Relaxed structures: Cu2InAlSSe3

In Cu2InAlSSe3, one S atom in 4 was replaced by P, Cl or Br. All runs used one cell of 32 atoms, in which the atoms and the lattice relaxed.

Cu2InAlSSe3 (P1), relaxed in r2SCAN:
32
Lattice="-5.6383 5.6247 0.0008 8.407 2.7901 -5.6079 -8.4452 -2.8349 -5.6077" pbc="T T T"
Cu -5.656 2.611 -8.561
Cu -0.034 2.612 -8.561
In -2.944 -0.088 -8.489
In -2.96 5.536 -8.489
Se -7.045 1.386 -6.992
Se -1.422 1.386 -6.993
Se 4.2 1.386 -6.993
Se -10.055 4.019 -6.993
Se -4.433 4.019 -6.993
Se 1.19 4.019 -6.994
Cu -8.448 -2.815 -5.599
Al -5.76 -0.134 -5.644
Cu -8.464 2.81 -5.599
Cu -2.841 2.81 -5.599
Cu 2.781 2.81 -5.599
Al -5.776 5.491 -5.644
Al -0.153 5.491 -5.644
Al 5.469 5.491 -5.644
S -7.143 -1.411 -4.349
Se -9.86 1.215 -4.346
Se -4.237 1.215 -4.347
Se 1.385 1.215 -4.347
S -7.158 4.214 -4.349
S -1.536 4.214 -4.349
S 4.087 4.214 -4.349
Se 1.37 6.84 -4.346
Cu -2.818 -0.178 -2.954
Cu -2.834 5.446 -2.953
In -5.745 2.746 -2.881
In -0.122 2.746 -2.881
Se -1.594 1.229 -1.386
Se -4.222 4.22 -1.384

Cu2InAlSSe3 (P1), relaxed in PBEsol:
32
Lattice="-5.5981 5.5879 0.0007 8.3448 2.7695 -5.5806 -8.3827 -2.8139 -5.5803" pbc="T T T"
Cu -5.614 2.597 -8.519
Cu -0.032 2.596 -8.519
In -2.924 -0.088 -8.448
In -2.941 5.499 -8.447
Se -6.996 1.406 -6.961
Se -1.415 1.405 -6.961
Se 4.167 1.404 -6.962
Se -9.979 3.966 -6.959
Se -4.398 3.965 -6.959
Se 1.183 3.964 -6.959
Cu -8.385 -2.796 -5.573
Al -5.721 -0.131 -5.616
Cu -8.402 2.791 -5.573
Cu -2.82 2.79 -5.573
Cu 2.761 2.789 -5.573
Al -5.737 5.456 -5.616
Al -0.156 5.454 -5.616
Al 5.425 5.453 -5.617
S -7.117 -1.405 -4.326
Se -9.76 1.213 -4.325
Se -4.178 1.212 -4.325
Se 1.403 1.211 -4.326
S -7.134 4.182 -4.325
S -1.553 4.181 -4.325
S 4.029 4.18 -4.326
Se 1.386 6.798 -4.325
Cu -2.796 -0.175 -2.939
In -5.704 2.728 -2.867
In -0.123 2.727 -2.867
Cu -2.812 5.412 -2.939
Se -1.58 1.193 -1.379
Se -4.195 4.221 -1.38

Cu2InAlSSe3 (P1), relaxed in r2SCAN+D4:
32
Lattice="-5.6148 5.6023 0.0013 8.3726 2.7791 -5.5869 -8.4102 -2.8242 -5.5862" pbc="T T T"
Cu -0.042 -0.026 -11.164
In -2.932 -0.088 -8.457
Cu -5.632 2.601 -8.527
Cu -0.033 2.601 -8.528
In -2.948 5.514 -8.456
Se -7.016 1.383 -6.966
Se -1.417 1.383 -6.966
Se 4.183 1.383 -6.966
Se -10.013 4 -6.966
Se -4.414 4 -6.967
Se 1.186 4 -6.967
Al -5.736 -0.133 -5.623
Cu -8.43 2.797 -5.577
Cu -2.83 2.797 -5.577
Cu 2.769 2.797 -5.578
Al -5.752 5.469 -5.622
Al -0.152 5.47 -5.623
Al 5.447 5.47 -5.623
S -7.115 -1.406 -4.333
Se -9.816 1.21 -4.329
Se -4.217 1.21 -4.33
Se 1.383 1.21 -4.33
S -7.131 4.197 -4.332
S -1.531 4.197 -4.333
S 4.068 4.197 -4.333
Se 1.367 6.813 -4.329
Cu -2.806 -0.178 -2.942
In -5.721 2.736 -2.87
In -0.121 2.736 -2.871
Cu -2.821 5.425 -2.941
Se -1.587 1.221 -1.381
Se -4.205 4.207 -1.379

P substituting for S in Cu2InAlSSe3 (P1), 1 in 4, relaxed in r2SCAN:
32
Lattice="-5.6132 5.6027 -0.0137 8.3932 2.8173 -5.6371 -8.4398 -2.8415 -5.6391" pbc="T T T"
Cu -0.066 2.623 -8.591
Cu -5.61 2.654 -8.617
In -3.044 5.653 -8.602
In -2.93 -0.086 -8.542
Se -7.006 1.418 -7.077
Se -10.014 4.008 -7.054
Se -1.424 1.371 -7.001
Se -4.368 4.017 -7.034
Se 1.212 4.008 -7.022
Se -1.407 6.98 -7.036
Al -5.787 -0.139 -5.673
Cu -8.454 2.767 -5.65
Al -5.734 5.446 -5.673
Al -0.144 5.477 -5.67
Al 5.49 5.519 -5.668
Cu -2.829 2.801 -5.61
Cu 2.811 2.81 -5.63
P -7.275 -1.396 -4.415
Se -4.212 1.201 -4.388
Se 1.396 1.22 -4.366
S -7.131 4.174 -4.38
S -1.521 4.2 -4.365
S 4.107 4.234 -4.377
Se 1.391 6.834 -4.399
Se -9.836 1.218 -4.35
Cu -2.839 -0.204 -2.975
Cu -2.811 5.44 -2.959
In -5.716 2.703 -2.908
In -0.095 2.752 -2.881
Se -1.615 1.225 -1.439
Se -4.21 4.202 -1.407
Cu -0.012 0.041 -0.017

P substituting for S in Cu2InAlSSe3 (P1), 1 in 4, relaxed in PBEsol:
32
Lattice="-5.5687 5.5594 -0.013 8.3302 2.7984 -5.6119 -8.3772 -2.8246 -5.6161" pbc="T T T"
Cu -5.561 2.631 -8.583
In -3.022 5.617 -8.571
In -2.909 -0.092 -8.503
Cu -0.069 2.61 -8.531
Se -6.951 1.434 -7.051
Se -1.417 1.384 -6.97
Se -9.936 3.946 -7.02
Se -4.325 3.961 -7.012
Se 1.211 3.951 -6.989
Se -1.396 6.953 -7.011
Al -5.75 -0.142 -5.645
Cu -8.384 2.742 -5.626
Cu -2.806 2.782 -5.585
Cu 2.793 2.788 -5.602
Al -5.687 5.401 -5.648
Al -0.143 5.434 -5.642
Al 5.452 5.481 -5.64
P -7.258 -1.39 -4.399
Se -4.154 1.191 -4.374
S -7.099 4.131 -4.36
S 4.054 4.197 -4.355
Se 1.41 6.787 -4.378
Se -9.73 1.212 -4.327
Se 1.416 1.216 -4.348
S -1.535 4.162 -4.34
Cu -2.818 -0.209 -2.972
In -5.667 2.679 -2.894
In -0.091 2.731 -2.865
Cu -2.787 5.399 -2.943
Se -1.606 1.188 -1.441
Se -4.18 4.199 -1.4
Cu -0.035 0.03 -0.031

P substituting for S in Cu2InAlSSe3 (P1), 1 in 4, relaxed in r2SCAN+D4:
32
Lattice="-5.5885 5.5785 -0.0137 8.3576 2.8066 -5.616 -8.4046 -2.8312 -5.6191" pbc="T T T"
Cu -5.584 2.644 -8.587
Cu -0.067 2.612 -8.554
In -3.031 5.632 -8.574
In -2.917 -0.088 -8.511
Se -6.975 1.417 -7.053
Se -1.418 1.366 -6.974
Se -9.972 3.987 -7.028
Se -4.346 3.997 -7.01
Se 1.208 3.987 -6.995
Se -1.401 6.952 -7.011
Al -5.764 -0.138 -5.653
Al -5.707 5.422 -5.653
Cu -8.418 2.754 -5.629
Cu -2.817 2.789 -5.588
Cu 2.8 2.797 -5.607
Al -0.143 5.452 -5.649
Al 5.468 5.498 -5.647
P -7.251 -1.39 -4.402
Se -4.192 1.194 -4.374
S -7.101 4.154 -4.365
S 4.089 4.216 -4.36
Se 1.389 6.806 -4.384
Se -9.791 1.213 -4.333
Se 1.394 1.215 -4.35
S -1.516 4.181 -4.347
Cu -2.828 -0.207 -2.967
In -5.691 2.69 -2.897
In -0.093 2.74 -2.868
Cu -2.798 5.416 -2.946
Se -1.611 1.216 -1.436
Se -4.193 4.187 -1.401
Cu -0.018 0.039 -0.021

P substituting for S in Cu2InAlSSe3 (P1), 1 in 4, relaxed in HSE06:
32
Lattice="-5.6298 5.6038 -0.0246 8.4512 2.862 -5.6566 -8.5063 -2.8728 -5.6638" pbc="T T T"
Cu -5.653 2.664 -8.66
In -2.961 -0.097 -8.571
Cu -0.082 2.636 -8.629
In -3.049 5.672 -8.603
Se -7.057 1.388 -7.118
Se -10.073 4.024 -7.09
Se -4.389 4.042 -7.072
Se 1.236 4.051 -7.073
Se -1.393 6.983 -7.077
Se -1.43 1.341 -7.044
Al -5.823 -0.127 -5.702
Cu -8.497 2.765 -5.686
Cu 2.835 2.832 -5.657
Al -5.751 5.453 -5.698
Al -0.132 5.492 -5.701
Al 5.537 5.556 -5.684
Cu -2.833 2.805 -5.644
P -7.297 -1.437 -4.454
Se -9.911 1.194 -4.382
Se -4.268 1.21 -4.41
Se 1.376 1.237 -4.386
S -7.127 4.174 -4.401
S -1.483 4.21 -4.387
S 4.178 4.262 -4.391
Se 1.384 6.866 -4.434
Cu -2.871 -0.203 -2.989
Cu -2.819 5.46 -2.976
In -5.742 2.711 -2.913
In -0.087 2.767 -2.891
Se -1.622 1.256 -1.454
Se -4.22 4.187 -1.407
Cu -0.026 0.035 -0.024

Cl substituting for S in Cu2InAlSSe3 (P1), 1 in 4, relaxed in r2SCAN:
32
Lattice="-5.6365 5.6547 -0.0347 8.429 2.8655 -5.7137 -8.4599 -2.8322 -5.6621" pbc="T T T"
Cu -5.543 2.724 -8.684
In -2.914 -0.033 -8.629
In -3.086 5.662 -8.599
Cu -0.389 3.026 -8.358
Se -7.035 1.532 -7.195
Se -10.027 4.107 -7.14
Se 1.282 4.085 -7.063
Se -1.361 7.064 -7.066
Se -1.396 1.354 -7.033
Se -4.389 3.977 -6.966
Al -5.699 0.055 -5.89
Cu 2.86 2.819 -5.659
Cu -8.468 2.856 -5.691
Al -5.733 5.48 -5.698
Al -0.102 5.552 -5.722
Al 5.524 5.579 -5.74
Cu -2.783 2.794 -5.61
Cl -7.203 -1.094 -4.764
Se -4.223 1.202 -4.383
Se 1.415 1.241 -4.405
Se -9.861 1.269 -4.429
S -7.163 4.236 -4.402
S -1.481 4.263 -4.417
S 4.151 4.291 -4.438
Se 1.444 6.898 -4.417
Cu -2.867 -0.251 -2.963
Cu -2.798 5.516 -3.039
In -5.75 2.752 -2.94
In -0.086 2.781 -2.936
Se -1.642 1.274 -1.495
Se -4.162 4.222 -1.465
Cu -5.975 5.321 -0.406

Cl substituting for S in Cu2InAlSSe3 (P1), 1 in 4, relaxed in PBEsol:
32
Lattice="-5.6003 5.6187 -0.03 8.3802 2.8482 -5.6588 -8.4209 -2.834 -5.632" pbc="T T T"
In -2.924 -0.05 -8.552
Cu -5.539 2.659 -8.61
In -2.995 5.561 -8.529
Cu -0.32 2.958 -8.349
Se -7.012 1.508 -7.119
Se -9.993 4.028 -7.071
Se -1.401 1.384 -7
Se 1.27 4.035 -7.007
Se -1.364 7.051 -7.027
Se -4.383 3.932 -6.948
Cu 2.421 8.095 -6.049
Al -5.666 0.034 -5.807
Cu -8.415 2.844 -5.664
Al -5.714 5.459 -5.667
Al -0.117 5.509 -5.68
Al 5.476 5.537 -5.684
Cu -2.777 2.79 -5.589
Cu 2.827 2.804 -5.62
Cl -7.15 -1.108 -4.587
Se -9.762 1.23 -4.434
Se -4.161 1.216 -4.355
Se 1.429 1.236 -4.38
S -7.154 4.211 -4.382
S -1.514 4.229 -4.381
S 4.083 4.25 -4.399
Se 1.433 6.828 -4.357
Cu -2.843 -0.227 -2.952
Cu -2.783 5.489 -3.013
In -5.719 2.751 -2.913
In -0.089 2.762 -2.915
Se -1.626 1.235 -1.473
Se -4.13 4.234 -1.448

Cl substituting for S in Cu2InAlSSe3 (P1), 1 in 4, relaxed in r2SCAN+D4:
32
Lattice="-5.6109 5.6295 -0.043 8.3821 2.8528 -5.6896 -8.4197 -2.8094 -5.6433" pbc="T T T"
Cu -5.52 2.727 -8.657
In -2.907 -0.024 -8.598
In -3.102 5.66 -8.575
Cu -0.379 3.006 -8.349
Se -7.01 1.542 -7.174
Se -9.987 4.096 -7.119
Se -1.383 1.35 -7.013
Se 1.279 4.06 -7.043
Se -1.361 7.027 -7.048
Se -4.358 3.957 -6.944
Al -5.686 0.063 -5.872
Cu -8.439 2.852 -5.674
Al -5.704 5.456 -5.687
Al -0.1 5.525 -5.709
Al 5.489 5.56 -5.718
Cu -2.766 2.771 -5.589
Cu 2.844 2.805 -5.638
Cl -7.206 -1.083 -4.759
Se -4.208 1.195 -4.368
Se 1.411 1.237 -4.388
Se -9.823 1.284 -4.41
S -7.131 4.221 -4.393
S -1.476 4.243 -4.407
S 4.124 4.271 -4.422
Se 1.439 6.871 -4.407
Cu -2.861 -0.249 -2.955
Cu -2.786 5.491 -3.035
In -5.723 2.749 -2.931
In -0.09 2.769 -2.928
Se -1.64 1.269 -1.493
Se -4.141 4.212 -1.462
Cu -5.928 5.329 -0.392

Cl substituting for S in Cu2InAlSSe3 (P1), 1 in 4, relaxed in HSE06:
32
Lattice="-5.6738 5.6854 -0.0326 8.4903 2.8844 -5.7218 -8.5273 -2.8611 -5.684" pbc="T T T"
Cu -5.586 2.734 -8.709
In -2.935 -0.04 -8.643
In -3.077 5.681 -8.608
Cu -0.386 3.023 -8.377
Se -7.093 1.507 -7.231
Se -10.108 4.154 -7.169
Se 1.288 4.136 -7.076
Se -1.359 7.072 -7.074
Se -1.415 1.329 -7.047
Se -4.426 4.022 -6.992
Al -5.752 0.053 -5.909
Cu 2.879 2.826 -5.685
Cu -8.538 2.859 -5.72
Al -5.778 5.499 -5.709
Al -0.096 5.584 -5.718
Al 5.57 5.608 -5.75
Cu -2.808 2.815 -5.629
Cl -7.235 -1.098 -4.773
Se -9.956 1.253 -4.452
Se -4.29 1.208 -4.4
Se 1.389 1.244 -4.416
S -7.183 4.24 -4.406
S -1.458 4.28 -4.416
S 4.222 4.308 -4.441
Se 1.425 6.941 -4.411
Cu -2.893 -0.249 -2.973
Cu -2.83 5.548 -3.037
In -5.787 2.754 -2.945
In -0.078 2.795 -2.942
Se -1.65 1.31 -1.512
Se -4.205 4.21 -1.464
Cu -6.03 5.352 -0.408

Br substituting for S in Cu2InAlSSe3 (P1), 1 in 4, relaxed in r2SCAN:
32
Lattice="-5.6597 5.6653 -0.0266 8.455 2.8537 -5.705 -8.4941 -2.8448 -5.6784" pbc="T T T"
Cu -5.582 2.701 -8.69
In -2.928 -0.041 -8.642
In -2.974 5.57 -8.546
Cu -0.37 2.999 -8.378
Se -7.068 1.502 -7.196
Se -10.075 4.095 -7.153
Se 1.263 4.09 -7.053
Se -1.426 1.366 -7.035
Se -4.441 3.984 -6.979
Se -1.362 7.087 -7.041
Al -5.683 0.055 -5.907
Al 5.524 5.567 -5.75
Cu 2.847 2.827 -5.656
Cu -8.497 2.863 -5.713
Al -5.777 5.502 -5.704
Al -0.106 5.558 -5.705
Cu -2.812 2.819 -5.615
Br -7.285 -1.203 -4.619
Se -9.879 1.238 -4.478
Se -4.238 1.21 -4.39
Se 1.409 1.234 -4.411
S -7.204 4.245 -4.418
S -1.499 4.271 -4.414
S 4.152 4.291 -4.437
Se 1.44 6.894 -4.403
Cu -2.877 -0.248 -2.984
Cu -2.822 5.521 -3.038
In -5.784 2.762 -2.946
In -0.097 2.777 -2.944
Se -1.656 1.266 -1.504
Se -4.187 4.23 -1.47
Cu -5.981 5.351 -0.382

Br substituting for S in Cu2InAlSSe3 (P1), 1 in 4, relaxed in PBEsol:
32
Lattice="-5.6234 5.6227 -0.0239 8.3909 2.82 -5.6698 -8.4315 -2.8178 -5.6494" pbc="T T T"
In -2.914 -0.048 -8.591
Cu -5.559 2.668 -8.643
In -2.938 5.496 -8.498
Cu -0.315 2.93 -8.375
Se -7.032 1.512 -7.148
Se -10.012 4.03 -7.105
Se -1.426 1.387 -7.001
Se 1.253 4.03 -7.014
Se -1.373 7.055 -7.009
Se -4.421 3.927 -6.95
Al -5.644 0.055 -5.869
Cu -8.439 2.845 -5.684
Al -5.746 5.466 -5.675
Al -0.115 5.514 -5.676
Al 5.471 5.506 -5.717
Cu -2.8 2.798 -5.589
Cu 2.814 2.803 -5.625
Br -7.261 -1.22 -4.556
Se -9.776 1.227 -4.463
Se -4.184 1.213 -4.361
Se 1.423 1.228 -4.388
S -7.187 4.213 -4.393
S -1.524 4.232 -4.389
S 4.084 4.239 -4.405
Se 1.447 6.838 -4.374
Cu -2.862 -0.237 -2.976
Cu -2.808 5.478 -3.022
In -0.11 2.749 -2.925
In -5.747 2.756 -2.925
Se -1.648 1.218 -1.49
Se -4.159 4.232 -1.457
Cu -5.885 5.369 -0.316

Br substituting for S in Cu2InAlSSe3 (P1), 1 in 4, relaxed in r2SCAN+D4:
32
Lattice="-5.6357 5.6415 -0.0329 8.4118 2.841 -5.6817 -8.4558 -2.8241 -5.6586" pbc="T T T"
Cu -5.559 2.702 -8.662
In -2.92 -0.035 -8.611
In -2.983 5.562 -8.523
Cu -0.365 2.985 -8.36
Se -7.043 1.51 -7.174
Se -10.036 4.082 -7.131
Se -1.416 1.363 -7.013
Se -4.414 3.965 -6.954
Se 1.26 4.067 -7.031
Se -1.361 7.053 -7.021
Al -5.667 0.063 -5.889
Cu -8.467 2.859 -5.696
Al -5.751 5.481 -5.691
Al -0.104 5.532 -5.689
Al 5.492 5.546 -5.73
Cu -2.797 2.799 -5.592
Cu 2.832 2.813 -5.635
Br -7.279 -1.191 -4.609
Se -9.84 1.248 -4.461
Se -4.222 1.204 -4.374
Se 1.406 1.23 -4.395
S -7.174 4.231 -4.408
S -1.494 4.253 -4.402
S 4.127 4.271 -4.421
Se 1.436 6.868 -4.391
Cu -2.87 -0.247 -2.974
Cu -2.811 5.497 -3.033
In -5.759 2.758 -2.937
In -0.101 2.764 -2.935
Se -1.655 1.26 -1.501
Se -4.168 4.22 -1.467
Cu -5.94 5.355 -0.37

Br substituting for S in Cu2InAlSSe3 (P1), 1 in 4, relaxed in HSE06:
32
Lattice="-5.6964 5.6964 -0.03 8.5056 2.8687 -5.7209 -8.5473 -2.8551 -5.6953" pbc="T T T"
In -2.934 -0.036 -8.661
Cu -5.602 2.745 -8.726
In -3.038 5.634 -8.586
Cu -0.366 3.001 -8.401
Se -7.117 1.512 -7.251
Se -10.139 4.167 -7.186
Se 1.277 4.141 -7.072
Se -1.369 7.084 -7.051
Se -1.43 1.334 -7.047
Se -4.46 4.021 -6.983
Al -5.739 0.081 -5.946
Al 5.573 5.594 -5.766
Cu 2.873 2.829 -5.682
Cu -8.566 2.867 -5.735
Al -5.81 5.511 -5.713
Al -0.098 5.595 -5.71
Cu -2.821 2.828 -5.626
Br -7.351 -1.167 -4.7
Se -9.975 1.247 -4.48
Se -4.307 1.214 -4.401
Se 1.382 1.241 -4.419
S -7.217 4.246 -4.414
S -1.465 4.289 -4.414
S 4.228 4.306 -4.439
Se 1.43 6.953 -4.412
Cu -2.914 -0.262 -2.989
In -5.815 2.765 -2.952
Cu -2.853 5.551 -3.042
In -0.092 2.789 -2.947
Se -1.674 1.302 -1.533
Se -4.228 4.214 -1.473
Cu -6.015 5.413 -0.385
